Relaxed structures: MgSb2O6

The Mg and Sb atoms of MgSb2O6 were arranged in different patterns on the sites that they share. All patterns used one cell of 18 atoms with 6 of these sites, and the atoms and the lattice relaxed.

MgSb2O6 (P-421m), relaxed in PBE (VASP):
{"group": "P-42_1m", "cell": {"a": 4.76, "c": 9.545}, "sites": [["Mg", "2c", 0, 0.5, 0.4236], ["O", "4e", 0.1907, 0.6907, 0.9205], ["O", "4e", 0.1981, 0.6981, 0.2366], ["O", "4e", 0.1994, 0.6994, 0.5945], ["Sb", "2c", 0, 0.5, 0.0878], ["Sb", "2c", 0, 0.5, 0.7359]]}

MgSb2O6 (Cmmm), relaxed in PBE (VASP):
{"group": "Cmmm", "cell": {"a": 6.574, "b": 6.832, "c": 9.483}, "sites": [["Mg", "4l", 0, 0.5, 0.1573], ["O", "4g", 0.2068, 0.5, 0], ["O", "4j", 0, 0.1915, 0.5], ["O", "8n", 0, 0.1922, 0.1732], ["O", "8o", 0.1947, 0.5, 0.3412], ["Sb", "2a", 0, 0, 0], ["Sb", "2c", 0, 0.5, 0.5], ["Sb", "4k", 0, 0, 0.3268]]}
